Relaxed structures: ZnS

A uniaxial stress strained ZnS along [11-20]. Positive strain is tensile. The atoms and the rest of the lattice relaxed, so that the only stress is the imposed one.

ZnS (P63mc), -0.8% uniaxial strain along [11-20], relaxed in r2SCAN (VASP):
{"group": "Cmc2_1", "cell": {"a": 3.774, "b": 6.611, "c": 6.252}, "sites": [["S", "4a", 0, 0.3342, 0.126], ["Zn", "4a", 0, 0.3341, 0.4992]]}

ZnS (P63mc), -0.8% uniaxial strain along [11-20], relaxed in PBEsol (VASP):
{"group": "Cmc2_1", "cell": {"a": 3.753, "b": 6.574, "c": 6.22}, "sites": [["S", "4a", 0, 0.3348, 0.1259], ["Zn", "4a", 0, 0.3334, 0.4993]]}

ZnS (P63mc), -0.8% uniaxial strain along [11-20], relaxed in optB88-vdW (SIESTA):
{"group": "Cmc2_1", "cell": {"a": 3.829, "b": 6.704, "c": 6.365}, "sites": [["S", "4a", 0, 0.3352, 0.1263], ["Zn", "4a", 0, 0.3328, 0.4989]]}

ZnS (P63mc), -1.6% uniaxial strain along [11-20], relaxed in r2SCAN (VASP):
{"group": "Cmc2_1", "cell": {"a": 3.744, "b": 6.631, "c": 6.26}, "sites": [["S", "4a", 0, 0.3354, 0.1263], ["Zn", "4a", 0, 0.3345, 0.4989]]}

ZnS (P63mc), -1.6% uniaxial strain along [11-20], relaxed in PBEsol (VASP):
{"group": "Cmc2_1", "cell": {"a": 3.723, "b": 6.595, "c": 6.23}, "sites": [["S", "4a", 0, 0.3362, 0.1263], ["Zn", "4a", 0, 0.3335, 0.4989]]}

ZnS (P63mc), -1.6% uniaxial strain along [11-20], relaxed in optB88-vdW (SIESTA):
{"group": "Cmc2_1", "cell": {"a": 3.798, "b": 6.727, "c": 6.372}, "sites": [["S", "4a", 0, 0.3367, 0.1266], ["Zn", "4a", 0, 0.3328, 0.4986]]}

ZnS (P63mc), -2.4% uniaxial strain along [11-20], relaxed in optB88-vdW (SIESTA):
{"group": "Cmc2_1", "cell": {"a": 3.767, "b": 6.749, "c": 6.38}, "sites": [["S", "4a", 0, 0.3382, 0.1269], ["Zn", "4a", 0, 0.333, 0.4983]]}

ZnS (P63mc), -2.4% uniaxial strain along [11-20], other dimensions held, relaxed in r2SCAN (VASP):
{"group": "Cmc2_1", "cell": {"a": 3.713, "b": 6.59, "c": 6.245}, "sites": [["S", "4a", 0, 0.3355, 0.1268], ["Zn", "4a", 0, 0.3348, 0.4984]]}

ZnS (P63mc), -2.4% uniaxial strain along [11-20], other dimensions held, relaxed in PBEsol (VASP):
{"group": "Cmc2_1", "cell": {"a": 3.693, "b": 6.553, "c": 6.211}, "sites": [["S", "4a", 0, 0.3367, 0.1268], ["Zn", "4a", 0, 0.3333, 0.4984]]}

ZnS (P63mc), -2.4% uniaxial strain along [11-20], other dimensions held, relaxed in optB88-vdW (SIESTA):
{"group": "Cmc2_1", "cell": {"a": 3.767, "b": 6.685, "c": 6.353}, "sites": [["S", "4a", 0, 0.3377, 0.127], ["Zn", "4a", 0, 0.332, 0.4982]]}
